Relaxed structures: HfTiSi

A uniaxial stress strained HfTiSi along [110]. Positive strain is tensile. Indices refer to the conventional cell of the ordered crystal (P4/nmm). The atoms and the rest of the lattice relaxed, so that the only stress is the imposed one.

HfTiSi (P4/nmm), relaxed in TM (VASP):
{"group": "P4/nmm", "origin": 2, "cell": {"a": 3.739, "c": 7.236}, "sites": [["Hf", "2c", 0.25, 0.25, 0.6409], ["Si", "2c", 0.25, 0.25, 0.2601], ["Ti", "2a", 0.25, 0.75, 0]]}

HfTiSi (P4/nmm), relaxed in HSE06 (our DFT code):
{"group": "P4/nmm", "origin": 2, "cell": {"a": 3.771, "c": 7.232}, "sites": [["Hf", "2c", 0.25, 0.25, 0.643], ["Si", "2c", 0.25, 0.25, 0.2582], ["Ti", "2a", 0.25, 0.75, 0]]}

HfTiSi (P4/nmm), relaxed in HISS (our DFT code):
{"group": "P4/nmm", "origin": 2, "cell": {"a": 3.771, "c": 7.193}, "sites": [["Hf", "2c", 0.25, 0.25, 0.6441], ["Si", "2c", 0.25, 0.25, 0.2578], ["Ti", "2a", 0.25, 0.75, 0]]}

HfTiSi (P4/nmm), +0.8% uniaxial strain along [110], relaxed in r2SCAN (our DFT code):
{"group": "Cmme", "cell": {"a": 5.31, "b": 5.36, "c": 7.247}, "sites": [["Hf", "4g", 0, 0.25, 0.3577], ["Si", "4g", 0, 0.25, 0.7401], ["Ti", "4a", 0.25, 0, 0]]}

HfTiSi (P4/nmm), +0.8% uniaxial strain along [110], relaxed in PBEsol (our DFT code):
{"group": "Cmme", "cell": {"a": 5.26, "b": 5.31, "c": 7.223}, "sites": [["Hf", "4g", 0, 0.25, 0.3588], ["Si", "4g", 0, 0.25, 0.7399], ["Ti", "4a", 0.25, 0, 0]]}

HfTiSi (P4/nmm), +0.8% uniaxial strain along [110], relaxed in LDA (VASP):
{"group": "Cmme", "cell": {"a": 5.207, "b": 5.26, "c": 7.185}, "sites": [["Hf", "4g", 0, 0.25, 0.3592], ["Si", "4g", 0, 0.25, 0.7395], ["Ti", "4a", 0.25, 0, 0]]}

HfTiSi (P4/nmm), +0.8% uniaxial strain along [110], relaxed in r2SCAN+SOC (our DFT code):
{"group": "Cmme", "cell": {"a": 5.308, "b": 5.358, "c": 7.241}, "sites": [["Hf", "4g", 0, 0.25, 0.3576], ["Si", "4g", 0, 0.25, 0.7398], ["Ti", "4a", 0.25, 0, 0]]}

HfTiSi (P4/nmm), +0.8% uniaxial strain along [110], relaxed in TM (VASP):
{"group": "Cmme", "cell": {"a": 5.282, "b": 5.33, "c": 7.221}, "sites": [["Hf", "4g", 0, 0.25, 0.3586], ["Si", "4g", 0, 0.25, 0.7399], ["Ti", "4a", 0.25, 0, 0]]}

HfTiSi (P4/nmm), +0.8% uniaxial strain along [110], relaxed in HSE06 (our DFT code):
{"group": "Cmme", "cell": {"a": 5.321, "b": 5.376, "c": 7.221}, "sites": [["Hf", "4g", 0, 0.25, 0.3565], ["Si", "4g", 0, 0.25, 0.7418], ["Ti", "4a", 0.25, 0, 0]]}

HfTiSi (P4/nmm), +0.8% uniaxial strain along [110], relaxed in HISS (our DFT code):
{"group": "Cmme", "cell": {"a": 5.313, "b": 5.375, "c": 7.184}, "sites": [["Hf", "4g", 0, 0.25, 0.3555], ["Si", "4g", 0, 0.25, 0.7421], ["Ti", "4a", 0.25, 0, 0]]}

HfTiSi (P4/nmm), +1.6% uniaxial strain along [110], relaxed in r2SCAN (our DFT code):
{"group": "Cmme", "cell": {"a": 5.303, "b": 5.402, "c": 7.233}, "sites": [["Hf", "4g", 0, 0.25, 0.3572], ["Si", "4g", 0, 0.25, 0.7401], ["Ti", "4a", 0.25, 0, 0]]}

HfTiSi (P4/nmm), +1.6% uniaxial strain along [110], relaxed in PBEsol (our DFT code):
{"group": "Cmme", "cell": {"a": 5.253, "b": 5.352, "c": 7.21}, "sites": [["Hf", "4g", 0, 0.25, 0.3582], ["Si", "4g", 0, 0.25, 0.7399], ["Ti", "4a", 0.25, 0, 0]]}

HfTiSi (P4/nmm), +1.6% uniaxial strain along [110], relaxed in LDA (VASP):
{"group": "Cmme", "cell": {"a": 5.199, "b": 5.302, "c": 7.173}, "sites": [["Hf", "4g", 0, 0.25, 0.3587], ["Si", "4g", 0, 0.25, 0.7395], ["Ti", "4a", 0.25, 0, 0]]}

HfTiSi (P4/nmm), +1.6% uniaxial strain along [110], relaxed in r2SCAN+SOC (our DFT code):
{"group": "Cmme", "cell": {"a": 5.301, "b": 5.401, "c": 7.227}, "sites": [["Hf", "4g", 0, 0.25, 0.3571], ["Si", "4g", 0, 0.25, 0.7398], ["Ti", "4a", 0.25, 0, 0]]}

HfTiSi (P4/nmm), +1.6% uniaxial strain along [110], relaxed in TM (VASP):
{"group": "Cmme", "cell": {"a": 5.276, "b": 5.372, "c": 7.208}, "sites": [["Hf", "4g", 0, 0.25, 0.358], ["Si", "4g", 0, 0.25, 0.7399], ["Ti", "4a", 0.25, 0, 0]]}

HfTiSi (P4/nmm), +1.6% uniaxial strain along [110], relaxed in HSE06 (our DFT code):
{"group": "Cmme", "cell": {"a": 5.313, "b": 5.419, "c": 7.208}, "sites": [["Hf", "4g", 0, 0.25, 0.356], ["Si", "4g", 0, 0.25, 0.7418], ["Ti", "4a", 0.25, 0, 0]]}

HfTiSi (P4/nmm), +1.6% uniaxial strain along [110], relaxed in HISS (our DFT code):
{"group": "Cmme", "cell": {"a": 5.306, "b": 5.418, "c": 7.172}, "sites": [["Hf", "4g", 0, 0.25, 0.355], ["Si", "4g", 0, 0.25, 0.742], ["Ti", "4a", 0.25, 0, 0]]}

HfTiSi (P4/nmm), +2.4% uniaxial strain along [110], relaxed in r2SCAN (our DFT code):
{"group": "Cmme", "cell": {"a": 5.298, "b": 5.445, "c": 7.22}, "sites": [["Hf", "4g", 0, 0.25, 0.3567], ["Si", "4g", 0, 0.25, 0.7401], ["Ti", "4a", 0.25, 0, 0]]}

HfTiSi (P4/nmm), +2.4% uniaxial strain along [110], relaxed in PBEsol (our DFT code):
{"group": "Cmme", "cell": {"a": 5.247, "b": 5.394, "c": 7.197}, "sites": [["Hf", "4g", 0, 0.25, 0.3577], ["Si", "4g", 0, 0.25, 0.7399], ["Ti", "4a", 0.25, 0, 0]]}

HfTiSi (P4/nmm), +2.4% uniaxial strain along [110], relaxed in LDA (VASP):
{"group": "Cmme", "cell": {"a": 5.192, "b": 5.343, "c": 7.16}, "sites": [["Hf", "4g", 0, 0.25, 0.3582], ["Si", "4g", 0, 0.25, 0.7395], ["Ti", "4a", 0.25, 0, 0]]}

HfTiSi (P4/nmm), +2.4% uniaxial strain along [110], relaxed in r2SCAN+SOC (our DFT code):
{"group": "Cmme", "cell": {"a": 5.295, "b": 5.443, "c": 7.215}, "sites": [["Hf", "4g", 0, 0.25, 0.3566], ["Si", "4g", 0, 0.25, 0.7399], ["Ti", "4a", 0.25, 0, 0]]}

HfTiSi (P4/nmm), +2.4% uniaxial strain along [110], relaxed in TM (VASP):
{"group": "Cmme", "cell": {"a": 5.272, "b": 5.414, "c": 7.194}, "sites": [["Hf", "4g", 0, 0.25, 0.3575], ["Si", "4g", 0, 0.25, 0.7399], ["Ti", "4a", 0.25, 0, 0]]}

HfTiSi (P4/nmm), +2.4% uniaxial strain along [110], relaxed in HSE06 (our DFT code):
{"group": "Cmme", "cell": {"a": 5.307, "b": 5.461, "c": 7.195}, "sites": [["Hf", "4g", 0, 0.25, 0.3555], ["Si", "4g", 0, 0.25, 0.7417], ["Ti", "4a", 0.25, 0, 0]]}

HfTiSi (P4/nmm), +2.4% uniaxial strain along [110], relaxed in HISS (our DFT code):
{"group": "Cmme", "cell": {"a": 5.301, "b": 5.46, "c": 7.158}, "sites": [["Hf", "4g", 0, 0.25, 0.3545], ["Si", "4g", 0, 0.25, 0.742], ["Ti", "4a", 0.25, 0, 0]]}

HfTiSi (P4/nmm), +2.4% uniaxial strain along [110], other dimensions held, relaxed in r2SCAN (our DFT code):
{"group": "Cmme", "cell": {"a": 5.317, "b": 5.445, "c": 7.261}, "sites": [["Hf", "4g", 0, 0.25, 0.3569], ["Si", "4g", 0, 0.25, 0.7402], ["Ti", "4a", 0.25, 0, 0]]}

HfTiSi (P4/nmm), +2.4% uniaxial strain along [110], other dimensions held, relaxed in PBEsol (our DFT code):
{"group": "Cmme", "cell": {"a": 5.268, "b": 5.394, "c": 7.237}, "sites": [["Hf", "4g", 0, 0.25, 0.3579], ["Si", "4g", 0, 0.25, 0.7401], ["Ti", "4a", 0.25, 0, 0]]}

HfTiSi (P4/nmm), +2.4% uniaxial strain along [110], other dimensions held, relaxed in LDA (VASP):
{"group": "Cmme", "cell": {"a": 5.218, "b": 5.343, "c": 7.196}, "sites": [["Hf", "4g", 0, 0.25, 0.3583], ["Si", "4g", 0, 0.25, 0.7396], ["Ti", "4a", 0.25, 0, 0]]}

HfTiSi (P4/nmm), +2.4% uniaxial strain along [110], other dimensions held, relaxed in r2SCAN+SOC (our DFT code):
{"group": "Cmme", "cell": {"a": 5.316, "b": 5.443, "c": 7.254}, "sites": [["Hf", "4g", 0, 0.25, 0.3568], ["Si", "4g", 0, 0.25, 0.74], ["Ti", "4a", 0.25, 0, 0]]}

HfTiSi (P4/nmm), +2.4% uniaxial strain along [110], other dimensions held, relaxed in TM (VASP):
{"group": "Cmme", "cell": {"a": 5.288, "b": 5.414, "c": 7.236}, "sites": [["Hf", "4g", 0, 0.25, 0.3578], ["Si", "4g", 0, 0.25, 0.74], ["Ti", "4a", 0.25, 0, 0]]}

HfTiSi (P4/nmm), +2.4% uniaxial strain along [110], other dimensions held, relaxed in HSE06 (our DFT code):
{"group": "Cmme", "cell": {"a": 5.333, "b": 5.461, "c": 7.232}, "sites": [["Hf", "4g", 0, 0.25, 0.3555], ["Si", "4g", 0, 0.25, 0.7419], ["Ti", "4a", 0.25, 0, 0]]}

HfTiSi (P4/nmm), +2.4% uniaxial strain along [110], other dimensions held, relaxed in HISS (our DFT code):
{"group": "Cmme", "cell": {"a": 5.332, "b": 5.46, "c": 7.193}, "sites": [["Hf", "4g", 0, 0.25, 0.3543], ["Si", "4g", 0, 0.25, 0.742], ["Ti", "4a", 0.25, 0, 0]]}
